Relaxed structures: VGe2

In VGe2, a fraction x of the Ge atoms was replaced by Sn. Every composition used one cell of 9 atoms with 6 of these sites, and the atoms and the lattice relaxed.

VGe2 (P6222), relaxed in r2SCAN:
{"group": "P6_222", "cell": {"a": 4.778, "c": 6.563}, "sites": [["Ge", "6i", 0.1658, 0.3317, 0], ["V", "3c", 0, 0.5, "2/3"]]}

VGe2 (P6222), relaxed in r2SCAN+rVV10:
{"group": "P6_222", "cell": {"a": 4.762, "c": 6.548}, "sites": [["Ge", "6i", 0.1658, 0.3317, 0], ["V", "3c", 0, 0.5, "2/3"]]}

VGe2 (P6222), relaxed in HSE06:
{"group": "P6_222", "cell": {"a": 4.749, "c": 6.532}, "sites": [["Ge", "6i", 0.1657, 0.3314, 0], ["V", "3c", 0, 0.5, "2/3"]]}

V3SnGe5 (C2), relaxed in PBEsol:
{"group": "C2", "cell": {"a": 4.847, "b": 8.395, "c": 6.662, "beta": 90.16}, "sites": [["Ge", "2a", 0, 0.1676, 0], ["Ge", "4c", 0.2442, 0.421, 0.6581], ["Ge", "4c", 0.2499, 0.0836, 0.6699], ["Sn", "2a", 0, 0.8324, 0], ["V", "2a", 0, 0.4977, 0], ["V", "4c", 0.2401, 0.2465, 0.3445]]}

VSnGe (P3212), spin-polarized, relaxed in PBEsol:
{"group": "P3_212", "cell": {"a": 5.008, "c": 6.909}, "sites": [["Ge", "3b", 0.1628, 0.3257, "5/6"], ["Sn", "3b", 0.5016, 0.0031, "5/6"], ["V", "3b", 0.3148, 0.1574, 0.5]]}

VSnGe (P3212), spin-polarized, relaxed in r2SCAN+rVV10:
{"group": "P3_212", "cell": {"a": 5.021, "c": 6.995}, "sites": [["Ge", "3b", 0.3422, 0.1711, 0.5], ["Sn", "3b", 0.1672, 0.3343, "5/6"], ["V", "3b", 0.5071, 0.0142, "5/6"]]}

VSnGe (P3212), spin-polarized, relaxed in HSE06:
{"group": "P3_212", "cell": {"a": 5.023, "c": 7.001}, "sites": [["Ge", "3b", 0.3407, 0.1703, 0.5], ["Sn", "3b", 0.1668, 0.3337, "5/6"], ["V", "3b", 0.5069, 0.0139, "5/6"]]}

V3Sn5Ge (C2), spin-polarized, relaxed in PBEsol:
{"group": "C2", "cell": {"a": 5.174, "b": 8.902, "c": 7.155, "beta": 90.15}, "sites": [["Ge", "2a", 0, 0.1739, 0], ["Sn", "2a", 0, 0.83, 0], ["Sn", "4c", 0.2457, 0.4167, 0.663], ["Sn", "4c", 0.2494, 0.5872, 0.3235], ["V", "2a", 0, 0.4942, 0], ["V", "4c", 0.2397, 0.2471, 0.3224]]}

VSn2 (P6222), spin-polarized, relaxed in r2SCAN:
{"group": "P6_222", "cell": {"a": 5.258, "c": 7.405}, "sites": [["Sn", "6i", 0.1694, 0.3388, 0], ["V", "3c", 0, 0.5, "2/3"]]}

VSn2 (P6222), spin-polarized, relaxed in r2SCAN+rVV10:
{"group": "P6_222", "cell": {"a": 5.234, "c": 7.38}, "sites": [["Sn", "6i", 0.1693, 0.3387, 0], ["V", "3c", 0, 0.5, "2/3"]]}
